Relaxed structures: WMoO6

In strained WMoO6, one O atom in 24 (site 2 of 6) was replaced by F or P. All runs used one cell of 32 atoms, in which the atoms and the lattice normal to the strained plane relaxed.

WMoO6 (Pm), under +3% of biaxial strain in the (001) plane (on the ordered crystal's own axes), relaxed in rVV10:
{"group": "Pm", "cell": {"a": 3.992, "b": 3.858, "c": 7.017, "beta": 104.27}, "sites": [["Mo", "1b", 0.6686, 0.5, 0.7089], ["O", "1a", 0.271, 0, 0.043], ["O", "1a", 0.5655, 0, 0.6343], ["O", "1a", 0.9037, 0, 0.3235], ["O", "1b", 0.0931, 0.5, 0.678], ["O", "1b", 0.4297, 0.5, 0.3625], ["O", "1b", 0.7284, 0.5, 0.9556], ["W", "1a", 0.3399, 0, 0.2942]]}

F substituting for O (site 2 of 6) in WMoO6 (Pm), under +3% of biaxial strain in the (001) plane (on the ordered crystal's own axes), 1 in 24, relaxed in rVV10:
32
Lattice="0 -7.7164 0 2.1955 3.8582 6.8182 -7.9831 3.8582 0.0471" pbc="T T T"
O -2.983 -5.783 0.31
O -6.968 -1.939 0.343
O -2.983 -1.934 0.31
O -6.968 1.939 0.343
Mo -7.127 -1.924 2.024
Mo -3.13 -1.934 1.991
Mo -7.127 1.924 2.024
Mo -3.13 1.934 1.991
O -4.898 -1.933 2.226
O -0.911 -1.938 2.197
O -4.898 1.933 2.226
O -0.911 1.938 2.197
O -2.895 -3.858 2.526
O -6.891 0 2.54
O -2.899 0 2.525
O -6.902 3.858 2.571
O -2.828 -1.925 4.398
O 1.175 -1.925 4.365
O -2.828 1.925 4.398
O 1.175 1.925 4.365
O -0.809 -3.858 4.635
F -0.85 0 4.568
O -4.844 0 4.676
O -4.774 3.858 4.674
W 1.131 -3.858 4.837
W -2.988 0 4.833
W 1.384 0 4.786
W -2.71 3.858 4.85
O -2.792 0 6.532
O 1.173 0 6.486
O 1.183 3.858 6.544
O -2.781 3.858 6.558
